Relaxed structures from a DFT study of interstitial Ti in InSe (R3m)

They can include metastable forms and reference structures, such as a clean host or a free molecule. Learned potentials proposed many of the starting structures, and made any amorphous part.

A periodic cell (In24Se24Ti, charge +2, net moment 2 μB), relaxed in HSE06:
49
Lattice="-8.0384 2.3205 -8.4174 -2.0096 -8.1217 -8.4174 -10.048 1.1602 8.4174" pbc="T T T"
In -10.025 -5.792 -14.079
Se -10.054 -3.466 -12.835
Se -6.041 -5.858 -9.773
Se -10.084 -5.816 -9.756
Se -8.085 -2.321 -9.772
Se -12.16 -2.251 -9.578
In -8.048 -4.659 -8.554
In -12.09 -4.697 -8.453
In -16.053 -4.689 -8.448
In -10.003 -1.126 -8.444
In -14.072 -1.155 -8.037
In -8.072 -4.683 -5.787
In -3.96 -4.68 -5.8
In -6.02 -1.097 -5.805
In -16.069 -4.64 -5.654
In -12.045 -4.636 -5.66
In -10.096 -1.134 -5.637
In -12.052 2.249 -5.642
In -14.072 -1.156 -5.288
Se -6.008 -5.734 -4.474
Se -7.952 -2.365 -4.484
Se -4.077 -2.365 -4.492
Se -14.053 -5.796 -4.394
Se -10.019 -5.792 -4.423
Se -6.017 1.133 -4.416
Se -10.021 1.167 -4.373
Se -16.151 -2.369 -4.304
Se -11.979 -2.37 -4.293
Se -14.069 1.257 -4.289
Ti -6.008 -3.46 -2.822
Se -14.078 -1.171 -1.358
Se -12.009 -4.666 -1.338
Se -10.08 -1.155 -1.314
Se -1.984 -1.155 -1.293
Se -12.065 2.29 -1.316
Se -16.061 2.366 -1.342
Se -7.918 -4.573 -1.178
Se -6.035 -1.273 -1.17
In -14.061 -3.514 -0.155
In -16.098 0.013 -0.159
In -12.022 -6.953 -0.028
In -10.077 -3.444 -0.034
In -12.108 -0.029 -0.046
In -8.113 0.009 -0.037
In -3.963 0.003 -0.03
In -10.039 -3.48 2.758
In -11.998 0.035 2.753
In -8.035 0.003 2.757
Se -10.038 -1.161 4.022

A periodic cell (In24Se24Ti, charge +1, net moment 3 μB), relaxed in HSE06:
49
Lattice="-8.0384 2.3205 -8.4174 -2.0096 -8.1217 -8.4174 -10.048 1.1602 8.4174" pbc="T T T"
In -10.049 -5.815 -14.089
Se -10.075 -3.485 -12.842
Se -6.052 -5.927 -9.732
Se -10.083 -5.814 -9.733
Se -8.105 -2.337 -9.732
Se -12.164 -2.241 -9.652
In -12.092 -4.666 -8.468
In -8.03 -4.681 -8.529
In -10.069 -1.05 -8.474
In -16.057 -4.68 -8.435
In -14.008 -1.106 -8.058
In -8.032 -4.699 -5.759
In -4.02 -4.696 -5.752
In -6.024 -1.106 -5.804
In -12.04 -4.618 -5.675
In -10.101 -1.086 -5.681
In -11.976 2.315 -5.66
In -16.079 -4.646 -5.647
In -14.065 -1.164 -5.318
Se -7.938 -2.376 -4.491
Se -4.05 -2.332 -4.509
Se -14.041 -5.789 -4.412
Se -10.029 -5.794 -4.442
Se -10.003 1.146 -4.354
Se -6.026 1.127 -4.424
Se -6.029 -5.65 -4.326
Se -16.159 -2.381 -4.306
Se -11.965 -2.358 -4.322
Se -14.026 1.244 -4.337
Ti -6.07 -3.412 -2.831
Se -1.897 -1.143 -1.433
Se -12.019 -4.644 -1.3
Se -14.097 -1.198 -1.321
Se -10.092 -1.161 -1.306
Se -12.069 2.294 -1.306
Se -16.047 2.366 -1.334
Se -6.078 -1.265 -1.234
Se -7.935 -4.573 -1.133
In -16.12 0.014 -0.154
In -14.107 -3.55 -0.11
In -12.033 -6.959 -0.045
In -10.073 -3.442 -0.005
In -3.916 -0.162 -0.034
In -12.111 -0.03 -0.045
In -8.114 -0.001 -0.031
In -11.985 0.033 2.749
In -10.051 -3.488 2.78
In -8.006 -0.012 2.76
Se -10.025 -1.159 4.022

A periodic cell (In24Se24Ti, net moment 2 μB), relaxed in HSE06:
49
Lattice="-8.0384 2.3205 -8.4174 -2.0096 -8.1217 -8.4174 -10.048 1.1602 8.4174" pbc="T T T"
In -10.291 -6.003 -13.931
Se -10.049 -3.517 -12.775
Se -10.027 -5.833 -9.704
Se -6.039 -5.818 -9.696
Se -8.026 -2.382 -9.684
Se -11.992 -2.336 -9.71
In -12.057 -4.669 -8.496
In -15.987 -4.61 -8.457
In -8.044 -4.687 -8.412
In -4.028 -4.69 -8.435
In -13.968 -1.155 -8.445
In -9.99 -1.168 -8.426
In -6.041 -1.2 -8.435
In -18.981 -4.063 -7.77
In -16.167 -4.691 -5.675
In -12.103 -4.684 -5.719
In -18.116 -1.358 -5.72
In -14.066 -1.211 -5.668
In -7.996 -4.663 -5.616
In -3.995 -4.709 -5.645
In -10.1 -1.227 -5.637
In -6.028 -1.172 -5.643
Se -13.967 -5.955 -4.359
Se -10.1 -5.882 -4.434
Se -6.019 -5.861 -4.383
Se -16.074 -2.38 -4.425
Se -12.096 -2.421 -4.39
Se -8.042 -2.351 -4.384
Se -4.025 -2.377 -4.416
Se -14.118 1.106 -4.407
Se -6.008 1.091 -4.335
Se -10.295 0.993 -4.227
Se -12.031 -4.656 -1.268
Se -7.913 -4.629 -1.327
Se -14.069 -1.205 -1.273
Se -10.022 -1.165 -1.345
Se -5.969 -1.169 -1.287
Se -16.045 2.279 -1.298
Se -12.024 2.261 -1.335
Se -1.859 -1.127 -1.085
In -9.92 -3.472 -0.079
In -12.037 -0.044 -0.06
In -8.015 -0.045 -0.071
In -3.949 -0.005 -0.03
In -12.06 -0.109 2.724
In -8.06 -0.098 2.704
In -4.067 -0.064 2.756
Se -10.041 -1.142 4.076
Ti -10.066 1.089 5.781

A periodic cell (In24Se24Ti, charge +4), relaxed in HSE06:
49
Lattice="-8.0384 2.3205 -8.4174 -2.0096 -8.1217 -8.4174 -10.048 1.1602 8.4174" pbc="T T T"
In -10.023 -5.797 -14.056
Se -10.016 -3.468 -12.809
Se -10.077 -5.804 -9.716
Se -6.04 -5.846 -9.749
Se -8.066 -2.327 -9.742
Se -12.219 -2.214 -9.676
In -16.04 -4.66 -8.472
In -12.112 -4.669 -8.463
In -8.039 -4.657 -8.54
In -10.023 -1.124 -8.506
In -20.06 -4.625 -8.419
In -14.085 -1.126 -8.076
In -6.002 -1.043 -5.763
In -8.111 -4.718 -5.74
In -3.923 -4.695 -5.74
In -16.062 -4.612 -5.663
In -12.065 -4.607 -5.651
In -10.178 -1.121 -5.665
In -12.075 2.106 -5.708
In -14.079 -1.156 -5.304
Se -14.064 -5.798 -4.387
Se -10.057 -5.809 -4.403
Se -7.892 -2.394 -4.364
Se -10.034 1.161 -4.359
Se -5.998 1.163 -4.376
Se -6.01 -5.7 -4.301
Se -16.136 -2.363 -4.287
Se -11.987 -2.36 -4.262
Se -4.133 -2.389 -4.323
Se -14.06 1.255 -4.256
Ti -6.01 -3.527 -3.098
Se -12.026 -4.653 -1.301
Se -7.855 -4.537 -1.288
Se -6.056 -1.315 -1.272
Se -14.095 -1.18 -1.336
Se -10.078 -1.146 -1.33
Se -1.966 -1.147 -1.313
Se -12.063 2.297 -1.333
Se -16.065 2.371 -1.32
In -14.073 -3.505 -0.132
In -10.046 -3.435 -0.065
In -16.09 0.025 -0.149
In -12.111 -0.024 -0.085
In -3.99 -0.029 -0.115
In -8.106 -0.008 -0.039
In -10.001 -3.493 2.741
In -11.917 0.073 2.724
In -8.023 -0.021 2.77
Se -10.039 -1.182 4.027

A periodic cell (In24Se24Ti, charge -2, net moment 2 μB), relaxed in HSE06:
49
Lattice="-8.0384 2.3205 -8.4174 -2.0096 -8.1217 -8.4174 -10.048 1.1602 8.4174" pbc="T T T"
In -10.114 -5.816 -14.148
Se -9.984 -3.455 -12.977
Se -11.885 -2.494 -10.565
Se -8.253 -2.242 -9.703
Se -10.2 -5.706 -9.595
Se -6.151 -5.716 -9.628
In -10.568 -1.074 -8.626
In -6.224 -1.159 -8.5
In -16.03 -4.644 -8.449
In -8.201 -4.505 -8.402
In -12.303 -4.491 -8.338
In -13.447 -1.91 -8.05
In -9.813 -1.171 -5.801
In -3.997 -4.66 -5.747
In -16.076 -4.624 -5.657
In -6.312 -1.139 -5.738
In -12.057 2.216 -5.731
In -11.903 -4.812 -5.559
In -8.095 -4.643 -5.618
In -14.011 -1.178 -5.458
Se -4.156 -2.296 -4.566
Se -6.002 -5.82 -4.529
Se -6.095 1.165 -4.477
Se -11.857 -2.378 -4.431
Se -10.071 1.206 -4.406
Se -14.131 -5.784 -4.311
Se -16.133 -2.367 -4.3
Se -14.021 1.212 -4.299
Se -9.869 -5.929 -4.158
Se -7.772 -2.546 -4.058
Ti -5.768 -3.311 -2.528
Se -2.04 -1.031 -1.454
Se -12 -4.591 -1.292
Se -6.074 -1.029 -1.323
Se -12.106 2.24 -1.309
Se -16.093 2.345 -1.278
Se -7.848 -4.588 -1.201
Se -14.144 -1.129 -1.242
Se -10.075 -1.095 -1.242
In -14.081 -3.482 -0.091
In -9.926 -3.437 -0.077
In -4.034 -0.002 -0.096
In -12.12 0.001 0.032
In -8.063 0.077 0.01
In -9.941 -3.483 2.692
In -7.967 0.022 2.802
In -12.036 0.07 2.825
Se -10.023 -1.171 3.99
In -10.109 1.161 8.332

A periodic cell (In24Se24Ti, charge -4), relaxed in HSE06:
49
Lattice="-8.0384 2.3205 -8.4174 -2.0096 -8.1217 -8.4174 -10.048 1.1602 8.4174" pbc="T T T"
In -9.944 -5.711 -14.088
Se -10.086 -3.434 -12.84
Se -9.955 -5.785 -9.853
Se -13.907 -5.583 -9.889
Se -11.755 -2.005 -9.948
Se -5.949 -5.787 -9.671
Se -7.943 -2.412 -9.493
In -15.926 -4.483 -8.507
In -11.854 -4.457 -8.476
In -8.041 -4.79 -8.382
In -9.951 -1.31 -8.22
In -14.139 -1.107 -5.821
In -6.035 -1.02 -5.751
In -15.566 -4.843 -5.725
In -4.035 -4.679 -5.732
In -12.558 -4.664 -5.604
In -8.177 -4.698 -5.62
In -10.157 -1.177 -5.498
Se -16.057 -2.419 -4.654
Se -6.091 -5.856 -4.466
Se -10.269 -5.673 -4.466
Se -8.034 -2.277 -4.495
Se -14.404 1.179 -4.534
Se -10.076 1.256 -4.53
Se -5.891 1.258 -4.528
Se -12.223 -2.195 -4.382
Se -4.64 -2.625 -4.245
Ti -2.423 -2.064 -3.212
Se -7.817 -4.559 -1.528
Se -5.909 -1.075 -1.465
Se -12.073 -4.56 -1.443
Se -14.023 -1.077 -1.373
Se -9.963 -1.173 -1.266
Se -15.959 2.439 -1.35
Se -1.894 -1.156 -0.85
In -5.868 -3.387 -0.225
In -13.974 -3.367 -0.091
In -15.957 0.115 -0.091
In -11.94 0.258 -0.147
In -11.777 -6.721 -0.006
In -9.904 -3.592 -0.016
In -4.104 0.046 0.041
In -7.913 0.05 0.029
In -11.658 -0.598 2.488
In -8.694 0.015 2.814
In -4.264 -0.046 2.795
In -10.069 -3.155 2.869
Se -12.289 1.344 4.41
Se -10.147 -1.392 5.107

A periodic cell (In24Se24Ti, charge -3, net moment 1 μB), relaxed in HSE06:
49
Lattice="-8.0384 2.3205 -8.4174 -2.0096 -8.1217 -8.4174 -10.048 1.1602 8.4174" pbc="T T T"
In -10.12 -5.845 -14.198
Se -9.942 -3.483 -13.057
Se -11.81 -2.533 -10.676
Se -8.191 -2.269 -9.712
Se -6.135 -5.728 -9.588
Se -10.234 -5.66 -9.539
In -10.603 -1.181 -8.669
In -6.189 -1.175 -8.494
In -16.027 -4.602 -8.428
In -8.198 -4.509 -8.384
In -12.362 -4.209 -8.373
In -13.549 -1.557 -8.075
In -9.784 -1.215 -5.827
In -3.995 -4.658 -5.726
In -17.918 -1.181 -5.748
In -6.375 -1.155 -5.74
In -12.098 2.155 -5.741
In -11.885 -4.819 -5.619
In -16.08 -4.632 -5.639
In -8.082 -4.649 -5.593
In -14.01 -1.266 -5.392
Se -5.993 -5.88 -4.554
Se -4.169 -2.294 -4.549
Se -6.118 1.155 -4.498
Se -11.817 -2.406 -4.379
Se -10.074 1.185 -4.447
Se -14.132 -5.787 -4.305
Se -14.031 1.177 -4.26
Se -9.857 -5.944 -4.152
Se -16.161 -2.407 -4.229
Se -7.703 -2.593 -4
Ti -5.703 -3.311 -2.395
Se -2.073 -1.078 -1.455
Se -6.126 -0.895 -1.461
Se -12.015 -4.603 -1.272
Se -7.938 -4.619 -1.287
Se -16.076 2.331 -1.265
Se -12.096 2.284 -1.265
Se -14.1 -1.133 -1.232
Se -10.073 -1.075 -1.211
In -14.076 -3.477 -0.066
In -9.918 -3.44 -0.093
In -4.083 -0.051 -0.111
In -0.081 -0.04 -0.123
In -8.058 0.121 0.02
In -12.107 0.04 0.061
In -7.941 0.01 2.812
In -12.05 0.061 2.853
Se -10.013 -1.189 3.973

A periodic cell (In24Se24Ti, charge -1, net moment 1 μB), relaxed in HSE06:
49
Lattice="-8.0384 2.3205 -8.4174 -2.0096 -8.1217 -8.4174 -10.048 1.1602 8.4174" pbc="T T T"
In -10.102 -5.833 -14.153
Se -10.021 -3.501 -12.924
Se -11.945 -2.698 -10.264
Se -6.066 -5.727 -9.692
Se -8.191 -2.239 -9.701
Se -10.083 -5.815 -9.638
In -10.443 -1.085 -8.551
In -12.109 -4.588 -8.479
In -8.099 -4.538 -8.47
In -6.17 -1.17 -8.463
In -16.053 -4.653 -8.417
In -13.376 -0.947 -8.105
In -4.018 -4.696 -5.718
In -8.039 -4.627 -5.697
In -12.065 -4.531 -5.677
In -9.845 -1.212 -5.715
In -6.153 -1.193 -5.681
In -16.12 -4.638 -5.635
In -14.115 -1.247 -5.438
Se -10.069 -5.797 -4.478
Se -6.037 -5.828 -4.465
Se -6.091 1.135 -4.45
Se -14.06 -5.773 -4.413
Se -4.077 -2.378 -4.422
Se -10.085 1.187 -4.442
Se -16.207 -2.397 -4.257
Se -11.938 -2.321 -4.314
Se -14.062 1.202 -4.318
Se -7.75 -2.556 -4.111
Ti -5.905 -3.477 -2.382
Se -6.096 -0.906 -1.534
Se -2.017 -1.055 -1.436
Se -12.008 -4.599 -1.292
Se -14.13 -1.142 -1.251
Se -10.087 -1.129 -1.258
Se -16.069 2.325 -1.265
Se -7.921 -4.635 -1.178
Se -12.088 2.248 -1.238
In -14.061 -3.484 -0.069
In -9.962 -3.455 -0.054
In -4.05 0 -0.142
In -12.119 -0.043 0.037
In -8.032 -0.029 -0.022
In -10.006 -3.502 2.719
In -4.057 -0.119 2.672
In -12.034 0.003 2.829
In -8.002 -0.03 2.758
Se -10.022 -1.186 4.015
In -10.085 1.166 8.326

A periodic cell (In24Se24Ti, net moment 4 μB), relaxed in HSE06:
49
Lattice="-8.0384 2.3205 -8.4174 -2.0096 -8.1217 -8.4174 -10.048 1.1602 8.4174" pbc="T T T"
In -10.072 -5.869 -13.84
Se -10.02 -3.465 -12.72
Se -10.042 -5.839 -9.699
Se -6.046 -5.832 -9.666
Se -8.036 -2.407 -9.673
Se -12.004 -2.321 -9.71
In -12.09 -4.666 -8.508
In -14.02 -1.186 -8.451
In -8.061 -4.707 -8.388
In -4.038 -4.675 -8.421
In -16.187 -4.632 -8.442
In -9.992 -1.211 -8.397
In -6.045 -1.206 -8.439
In -19.685 -4.492 -8.159
In -12.076 -4.656 -5.737
In -18.076 -1.257 -5.651
In -14.047 -1.202 -5.67
In -16.062 -4.69 -5.636
In -7.991 -4.669 -5.59
In -3.984 -4.687 -5.631
In -10.046 -1.208 -5.612
In -6.014 -1.162 -5.641
In -12.041 2.267 -5.622
Se -13.908 -5.948 -4.353
Se -10.104 -5.887 -4.445
Se -5.993 -5.847 -4.359
Se -16.051 -2.355 -4.396
Se -12.063 -2.392 -4.396
Se -8.006 -2.351 -4.361
Se -3.993 -2.347 -4.413
Se -14.074 1.114 -4.409
Se -10.135 1.056 -4.266
Se -5.957 1.101 -4.296
Se -15.972 2.146 -1.481
Se -12.072 -4.544 -1.361
Se -7.985 -4.643 -1.315
Se -14.08 -1.207 -1.266
Se -10.036 -1.212 -1.295
Se -5.941 -1.188 -1.29
Se -12.111 2.312 -1.283
Se -1.816 -1.12 -1.038
In -8.006 -0.067 -0.095
In -12.054 -0.022 -0.076
In -10.006 -3.55 -0.033
In -3.96 -0.01 0.015
In -12.039 -0.074 2.698
In -8.005 -0.079 2.676
Se -10.012 -1.129 4.03
Ti -9.962 1.153 5.815

A periodic cell (In24Se24Ti, charge +3, net moment 1 μB), relaxed in DD-RSH-CAM:
49
Lattice="-8.0384 2.3205 -8.4174 -2.0096 -8.1217 -8.4174 -10.048 1.1602 8.4174" pbc="T T T"
In -10.019 -5.796 -14.06
Se -10.043 -3.464 -12.826
Se -6.05 -5.866 -9.783
Se -10.08 -5.811 -9.777
Se -8.086 -2.323 -9.781
Se -12.184 -2.225 -9.613
In -8.049 -4.661 -8.561
In -16.044 -4.696 -8.47
In -12.097 -4.702 -8.483
In -9.988 -1.117 -8.451
In -14.067 -1.132 -8.025
In -8.082 -4.695 -5.776
In -3.966 -4.702 -5.779
In -6.034 -1.078 -5.795
In -12.054 -4.625 -5.665
In -16.064 -4.63 -5.65
In -10.107 -1.127 -5.611
In -12.057 2.23 -5.621
In -14.072 -1.15 -5.249
Se -14.055 -5.8 -4.389
Se -10.038 -5.797 -4.427
Se -6.024 -5.711 -4.402
Se -7.927 -2.39 -4.43
Se -4.127 -2.387 -4.417
Se -6.002 1.139 -4.396
Se -16.15 -2.369 -4.289
Se -11.977 -2.374 -4.274
Se -10.02 1.172 -4.346
Se -14.076 1.267 -4.263
Ti -5.982 -3.449 -2.857
Se -14.089 -1.185 -1.37
Se -12.011 -4.659 -1.339
Se -10.098 -1.152 -1.336
Se -1.972 -1.155 -1.303
Se -12.067 2.276 -1.34
Se -16.064 2.368 -1.348
Se -7.858 -4.549 -1.248
Se -6.03 -1.292 -1.23
In -14.076 -3.52 -0.162
In -16.099 0.009 -0.176
In -10.067 -3.436 -0.06
In -12.129 -0.039 -0.062
In -8.125 0.009 -0.067
In -12.017 -6.945 -0.026
In -3.947 0 -0.043
In -10.025 -3.485 2.758
In -11.978 0.038 2.764
In -8.029 -0.001 2.754
Se -10.031 -1.169 4.027

A periodic cell (In24Se24Ti, charge +2, net moment 2 μB), relaxed in DD-RSH-CAM:
49
Lattice="-8.0384 2.3205 -8.4174 -2.0096 -8.1217 -8.4174 -10.048 1.1602 8.4174" pbc="T T T"
In -10.026 -5.793 -14.069
Se -10.055 -3.466 -12.824
Se -6.041 -5.857 -9.785
Se -10.083 -5.815 -9.767
Se -8.085 -2.321 -9.784
Se -12.156 -2.254 -9.574
In -8.047 -4.659 -8.565
In -16.056 -4.693 -8.455
In -12.089 -4.701 -8.459
In -9.999 -1.124 -8.452
In -14.073 -1.156 -8.036
In -8.075 -4.682 -5.782
In -3.958 -4.681 -5.796
In -6.019 -1.094 -5.801
In -16.069 -4.641 -5.643
In -12.045 -4.635 -5.649
In -10.102 -1.131 -5.631
In -12.051 2.241 -5.635
In -14.072 -1.157 -5.272
Se -6.009 -5.744 -4.478
Se -7.96 -2.358 -4.487
Se -4.068 -2.36 -4.496
Se -14.051 -5.796 -4.382
Se -10.019 -5.792 -4.413
Se -6.017 1.132 -4.406
Se -10.02 1.166 -4.361
Se -16.153 -2.371 -4.292
Se -11.978 -2.371 -4.28
Se -14.069 1.257 -4.277
Ti -6.008 -3.461 -2.83
Se -14.078 -1.17 -1.369
Se -16.063 2.365 -1.353
Se -12.011 -4.666 -1.349
Se -10.079 -1.155 -1.325
Se -1.983 -1.154 -1.305
Se -12.065 2.291 -1.326
Se -7.923 -4.577 -1.175
Se -6.035 -1.268 -1.167
In -14.062 -3.514 -0.166
In -16.099 0.013 -0.17
In -12.106 -0.028 -0.058
In -12.023 -6.953 -0.036
In -10.082 -3.443 -0.04
In -8.116 0.012 -0.043
In -3.96 0.005 -0.039
In -10.039 -3.479 2.769
In -11.99 0.039 2.758
In -8.035 0.003 2.769
Se -10.036 -1.161 4.034

A periodic cell (In24Se24Ti, charge +1, net moment 3 μB), relaxed in DD-RSH-CAM:
49
Lattice="-8.0384 2.3205 -8.4174 -2.0096 -8.1217 -8.4174 -10.048 1.1602 8.4174" pbc="T T T"
In -10.053 -5.813 -14.082
Se -10.08 -3.486 -12.831
Se -10.084 -5.811 -9.755
Se -8.115 -2.326 -9.755
Se -6.056 -5.93 -9.745
Se -12.148 -2.263 -9.628
In -8.037 -4.67 -8.551
In -12.085 -4.681 -8.465
In -10.07 -1.038 -8.474
In -16.051 -4.669 -8.436
In -13.95 -1.067 -8.028
In -8.051 -4.689 -5.766
In -4.004 -4.705 -5.776
In -6.048 -1.112 -5.802
In -12.041 -4.62 -5.656
In -10.105 -1.084 -5.678
In -11.998 2.27 -5.669
In -16.083 -4.648 -5.632
In -14.08 -1.165 -5.277
Se -7.959 -2.379 -4.475
Se -4.06 -2.347 -4.519
Se -14.044 -5.792 -4.393
Se -10.027 -5.795 -4.425
Se -6.028 -5.682 -4.382
Se -6.036 1.12 -4.416
Se -16.181 -2.39 -4.277
Se -11.961 -2.356 -4.307
Se -10.015 1.157 -4.347
Se -14.033 1.256 -4.309
Ti -6.034 -3.45 -2.846
Se -1.904 -1.132 -1.435
Se -12.007 -4.641 -1.322
Se -14.094 -1.191 -1.34
Se -10.089 -1.164 -1.313
Se -12.071 2.297 -1.31
Se -16.039 2.366 -1.338
Se -6.075 -1.242 -1.232
Se -7.901 -4.555 -1.105
In -16.126 0.007 -0.169
In -12.026 -6.953 -0.056
In -14.1 -3.549 -0.147
In -12.108 -0.029 -0.055
In -10.065 -3.443 -0.012
In -3.922 -0.16 -0.044
In -8.113 0.011 -0.044
In -10.054 -3.486 2.792
In -11.989 0.036 2.757
In -8.01 -0.007 2.769
Se -10.028 -1.153 4.033

A periodic cell (In24Se24Ti, net moment 2 μB), relaxed in DD-RSH-CAM:
49
Lattice="-8.0384 2.3205 -8.4174 -2.0096 -8.1217 -8.4174 -10.048 1.1602 8.4174" pbc="T T T"
In -10.291 -6.008 -13.886
Se -10.05 -3.511 -12.758
Se -10.018 -5.831 -9.713
Se -6.028 -5.821 -9.703
Se -8.024 -2.379 -9.693
Se -11.996 -2.335 -9.714
In -12.058 -4.673 -8.513
In -15.952 -4.614 -8.471
In -8.034 -4.686 -8.426
In -4.022 -4.698 -8.434
In -13.977 -1.161 -8.45
In -9.992 -1.17 -8.431
In -6.042 -1.204 -8.437
In -18.974 -4.07 -7.727
In -16.193 -4.659 -5.691
In -12.107 -4.682 -5.724
In -18.109 -1.372 -5.716
In -14.059 -1.211 -5.654
In -12.104 2.258 -5.65
In -7.992 -4.656 -5.616
In -3.995 -4.708 -5.631
In -10.106 -1.226 -5.627
In -6.026 -1.177 -5.633
Se -13.991 -5.931 -4.37
Se -10.097 -5.881 -4.446
Se -6.025 -5.861 -4.374
Se -16.066 -2.372 -4.404
Se -12.094 -2.431 -4.377
Se -4.015 -2.374 -4.411
Se -8.048 -2.348 -4.378
Se -14.123 1.109 -4.399
Se -5.997 1.086 -4.322
Se -10.299 0.991 -4.205
Se -10.02 -1.159 -1.358
Se -12.01 2.253 -1.369
Se -7.928 -4.631 -1.329
Se -14.079 -1.213 -1.278
Se -5.966 -1.177 -1.296
Se -16.033 2.29 -1.265
Se -12.016 -4.664 -1.242
Se -1.901 -1.151 -1.117
In -9.92 -3.452 -0.077
In -12.044 -0.042 -0.079
In -8.008 -0.046 -0.088
In -3.95 -0.011 -0.033
In -12.066 -0.088 2.72
In -8.059 -0.102 2.699
Se -10.051 -1.156 4.05
Ti -10.065 1.092 5.76

A periodic cell (In24Se24Ti, charge -1, net moment 1 μB), relaxed in DD-RSH-CAM:
49
Lattice="-8.0384 2.3205 -8.4174 -2.0096 -8.1217 -8.4174 -10.048 1.1602 8.4174" pbc="T T T"
In -10.098 -5.834 -14.141
Se -10.027 -3.501 -12.91
Se -11.934 -2.692 -10.223
Se -6.067 -5.735 -9.7
Se -8.184 -2.241 -9.717
Se -10.087 -5.824 -9.648
In -10.416 -1.069 -8.563
In -12.11 -4.606 -8.479
In -8.102 -4.542 -8.488
In -6.166 -1.165 -8.48
In -16.059 -4.654 -8.412
In -13.358 -0.934 -8.085
In -4.011 -4.699 -5.724
In -8.049 -4.627 -5.7
In -12.062 -4.536 -5.665
In -9.85 -1.179 -5.724
In -6.166 -1.185 -5.688
In -16.122 -4.638 -5.617
In -14.145 -1.264 -5.412
Se -10.065 -5.799 -4.462
Se -6.038 -5.825 -4.477
Se -14.057 -5.772 -4.402
Se -4.077 -2.372 -4.443
Se -6.092 1.129 -4.436
Se -10.081 1.191 -4.419
Se -11.925 -2.309 -4.327
Se -14.057 1.198 -4.315
Se -16.235 -2.408 -4.221
Se -7.79 -2.539 -4.135
Ti -5.912 -3.488 -2.45
Se -2.01 -1.051 -1.452
Se -6.093 -0.923 -1.506
Se -12.005 -4.603 -1.305
Se -14.125 -1.144 -1.263
Se -10.082 -1.133 -1.267
Se -16.067 2.33 -1.278
Se -12.095 2.252 -1.245
Se -7.908 -4.631 -1.146
In -14.059 -3.489 -0.087
In -9.966 -3.458 -0.056
In -4.038 -0.005 -0.144
In -12.115 -0.042 0.022
In -8.038 -0.03 -0.022
In -10.008 -3.504 2.733
In -4.049 -0.123 2.678
In -12.027 0.009 2.828
In -8.004 -0.032 2.773
Se -10.026 -1.185 4.025
In -10.081 1.166 8.32

A periodic cell (In24Se24Ti, charge +4), relaxed in DD-RSH-CAM:
49
Lattice="-8.0384 2.3205 -8.4174 -2.0096 -8.1217 -8.4174 -10.048 1.1602 8.4174" pbc="T T T"
In -10.022 -5.797 -14.047
Se -10.018 -3.468 -12.798
Se -6.041 -5.846 -9.764
Se -8.068 -2.327 -9.756
Se -10.079 -5.805 -9.732
Se -12.224 -2.21 -9.681
In -8.04 -4.658 -8.553
In -16.041 -4.661 -8.481
In -12.111 -4.671 -8.473
In -10.021 -1.123 -8.515
In -14.087 -1.126 -8.07
In -6.002 -1.039 -5.764
In -8.112 -4.719 -5.739
In -3.921 -4.696 -5.739
In -16.062 -4.615 -5.654
In -10.17 -1.125 -5.653
In -12.074 2.116 -5.698
In -12.065 -4.608 -5.641
In -14.078 -1.156 -5.281
Se -14.064 -5.802 -4.377
Se -10.056 -5.808 -4.394
Se -7.878 -2.401 -4.352
Se -5.998 1.161 -4.366
Se -6.009 -5.685 -4.289
Se -16.137 -2.365 -4.276
Se -11.982 -2.362 -4.251
Se -4.147 -2.397 -4.312
Se -10.035 1.161 -4.35
Se -14.058 1.26 -4.245
Ti -6.01 -3.527 -3.077
Se -12.023 -4.655 -1.315
Se -7.851 -4.535 -1.295
Se -6.056 -1.322 -1.281
Se -14.095 -1.18 -1.349
Se -10.078 -1.145 -1.34
Se -1.966 -1.147 -1.325
Se -12.063 2.297 -1.344
Se -16.066 2.374 -1.334
In -16.091 0.027 -0.163
In -14.072 -3.507 -0.145
In -10.048 -3.434 -0.074
In -12.112 -0.025 -0.094
In -3.989 -0.028 -0.125
In -12.021 -6.945 -0.01
In -8.106 -0.006 -0.049
In -11.924 0.068 2.735
In -10.003 -3.493 2.751
In -8.023 -0.02 2.779
Se -10.041 -1.181 4.038

A periodic cell (In24Se24Ti, charge -2, net moment 2 μB), relaxed in DD-RSH-CAM:
49
Lattice="-8.0384 2.3205 -8.4174 -2.0096 -8.1217 -8.4174 -10.048 1.1602 8.4174" pbc="T T T"
In -10.064 -5.854 -14.12
Se -9.939 -3.466 -13.008
Se -11.807 -2.69 -10.45
Se -10.051 -5.895 -9.701
Se -8.299 -2.212 -9.67
Se -6.147 -5.769 -9.649
In -12.132 -4.519 -8.546
In -8.197 -4.513 -8.481
In -6.247 -1.196 -8.471
In -10.764 -1.065 -8.537
In -16.088 -4.673 -8.445
In -13.747 -2.036 -7.864
In -3.933 -4.649 -5.784
In -9.776 -1.03 -5.784
In -8.121 -4.557 -5.683
In -11.908 -4.497 -5.738
In -17.924 -1.158 -5.71
In -6.19 -1.171 -5.685
In -16.046 -4.565 -5.645
In -12.049 2.247 -5.64
In -14.123 -0.904 -5.366
Se -6.01 -5.698 -4.558
Se -13.973 -5.714 -4.491
Se -4.043 -2.333 -4.502
Se -11.892 -2.219 -4.458
Se -6.024 1.143 -4.443
Se -10.01 -5.792 -4.333
Se -10.047 1.304 -4.303
Se -16.152 -2.369 -4.214
Se -7.806 -2.493 -4.086
Se -14.04 1.458 -4.123
Ti -5.84 -3.572 -2.638
Se -2.089 -1.047 -1.428
Se -7.962 -4.652 -1.251
Se -12.025 -4.642 -1.297
Se -14.156 -1.132 -1.273
Se -10.061 -1.134 -1.275
Se -16.123 2.301 -1.278
Se -12.104 2.256 -1.271
Se -5.997 -1.357 -1.126
In -14.091 -3.495 -0.136
In -9.981 -3.461 -0.078
In -0.087 -0.051 -0.076
In -7.997 -0.067 -0.012
In -12.115 -0.039 -0.017
In -4.046 -0.009 -0.038
In -11.986 0.055 2.785
In -7.963 0.056 2.795
Se -9.997 -1.159 3.995
